NaAg3Al2B2S8 (C2)

This crystal was derived from Ag2AlBS4 (I-4) by replacing 25% of the Ag by Na in an ordered pattern.

Structure relaxed by PBEsol in the program VASP. Also run on that structure: the hybrid HSE06 (VASP). Relaxed separately: the machine-learned potential MACE-MPA-0.

Computing times, on virtual CPUs of a shared Intel Xeon server
Method | k-points | One run
PBEsol (VASP) | 4×4×3 | 3.6 min on 1 CPU
r2SCAN (VASP) | 4×4×3 | 4.4 min on 2 CPUs
HSE06 (VASP) | 2×2×2 | 6.4 min on 2 CPUs
DSH (VASP) | 2×2×2 | 2.9 min on 8 CPUs
HSE06+BSE (VASP) | 4×4×3 | 22 min on 16 CPUs
MACE-MPA-0 | n/a | under 1 s on 1 CPU
One run is the wall time to compute the 16-atom cell from scratch, at fixed geometry with those k-points, plus any analysis of its bands, orbitals and charges, which differs between methods. One run of DSH (VASP) leaves out the run for its permittivity. The time of a method with +BSE in its name includes its semilocal bands and screening, but not the run whose gap it borrows.

The formation energy's elemental references include the S8 molecule. Optical values are for the mean permittivity over polarisations, from direct transitions, broadened by 0.1 eV or more, and lack excitons, local fields and phonons. They have a k-mesh of their own (6×6×4), which can leave them a few per cent off. For HSE06 they come from the transitions of PBEsol, all moved by the difference between the direct gaps, which can jump by a few tenths of an eV where that gap changes its k-point or its bands. The onset of absorption is not the band gap. In tests on known crystals, it was typically 23% too low in PBEsol and 8% too low in r2SCAN, but 9% too high with the hybrid HSE06. In tests on transparent crystals, the index at 589 nm was typically 11% too high in PBEsol and 6% too high in r2SCAN, and 3 or 4% off with the hybrid HSE06.

{"space_group": "C2 (No. 5)", "abc_angstrom": [7.856, 9.585, 7.858], "angles": [90, 90.02, 90], "sites": [["B", "4c", 0.2532, 0.2499, 0.2539], ["Al", "2a", 0, 0.4989, 0], ["Al", "2b", 0, 0.0014, 0.5], ["S", "4c", 0.2754, 0.1403, 0.0485], ["S", "4c", 0.2342, 0.1349, 0.4556], ["S", "4c", 0.4543, 0.3627, 0.2746], ["S", "4c", 0.0472, 0.362, 0.2334], ["Na", "2a", 0, 0.0021, 0], ["Ag", "2b", 0, 0.4974, 0.5], ["Ag", "4c", 0.2483, 0.7502, 0.2496]]}

Property | PBEsol | HSE06 | MACE-MPA-0
Band gap (eV) | 2.12 | 3.35 | n/a
Formation energy (eV/atom) | −0.612 | n/a | −0.594
Volume per atom (Å³) | 18.49 | n/a | 19.28
Onset of strong absorption (10 per μm), in eV | 3.02 | 4.17 | n/a
Reflectance at 589 nm (%) | 23.2 | 18.5 | n/a
Refractive index at 589 nm | 2.86 | 2.51 | n/a

In PBEsol the gap is indirect; the valence edge is mainly S p and Ag d; the conduction edge is mainly S s and Ag s. Excitons were added by the Bethe-Salpeter equation (HSE06+BSE, in VASP), on r2SCAN bands moved rigidly to the gap of HSE06. The equation's k-mesh and limited bands can put its refractive index 5% off, or 10% near the absorption edge. HSE06's gap is often 1 to 3 eV too narrow in a wide-gap crystal, and about 1 eV in a thin film, which puts the excitons too low by as much, and an index up to 15% too high. In HSE06+BSE, the mean refractive index at 589 nm is 2.62.

At 0 K, MACE-MPA-0 finds no imaginary vibration in a supercell of 64 atoms.